Crystal record: LiLu2AuO2Te2 (P-4m2)

LiLu2AuO2Te2 was built from LiLa2AuO2Te2 (P-4m2) by replacing La by Lu.

How was it computed?
Our DFT code relaxed the cell in r2SCAN, with our DFT code's soft PAW datasets, plane waves to 500 eV, Gaussian smearing of 0.1 eV. That geometry also served for the hybrid HSE06 (our DFT code). A copy was also relaxed with PBEsol (our DFT code).

Computing times, on virtual CPUs of a shared AMD EPYC server
Method | k-points | One run
r2SCAN (our DFT code) | 9×9×4 | 1.8 min on 1 CPU
r2SCAN (VASP) | 9×9×4 | not given
PBEsol (our DFT code) | 9×9×4 | 70 s on 1 CPU
revTPSS (VASP) | 9×9×4 | not given
TASK (VASP) | 9×9×4 | not given
HSE06 (our DFT code) | 5×5×2 | 50 s on 2 CPUs
r2SCAN0 (our DFT code) | 5×5×2 | 51 s on 2 CPUs
One run is the wall time to compute the 8-atom cell from scratch, at fixed geometry with those k-points, plus any analysis of its bands, orbitals and charges, which differs between methods.

A machine-learned potential finds that this structure, once disturbed, distorts and gains at least 7 meV per atom. Spin-orbit coupling is left out of the properties listed below, though the crystal holds Te.

Where are the atoms?
The crystal is tetragonal (P-4m2). Its primitive cell in extended XYZ format, in Å:
8
Lattice="-3.9633 0 0 0 -3.9633 0 0 0 9.7295" pbc="T T T"
Li 0 0 0
O -1.982 -1.982 4.865
O 0 0 4.865
Te 0 -1.982 7.739
Te -1.982 0 1.991
Lu 0 -1.982 3.843
Lu -1.982 0 5.886
Au -1.982 -1.982 0

What does the calculation predict?
Method | Band gap (eV) | Formation energy (eV/atom) | Volume per atom (Å³) | Bulk modulus (GPa)
r2SCAN | 0.70 | −2.122 | 19.10 | n/a
HSE06 | 1.20 | n/a | n/a | n/a
PBEsol | 0.46 | −1.952 | 18.56 | 78

In r2SCAN the gap is indirect; the valence edge is mainly Te p. r2SCAN0 typically makes a semiconductor's gap 0.7 eV too wide. The hybrid r2SCAN0 in our DFT code disagrees on the band gap, giving 2.01 eV.

What is known of its stability?
At 0 K, PBEsol finds no imaginary vibration at the zone centre, though the machine-learned potential MACE-MPA-0 finds a vibration that is very soft or unstable.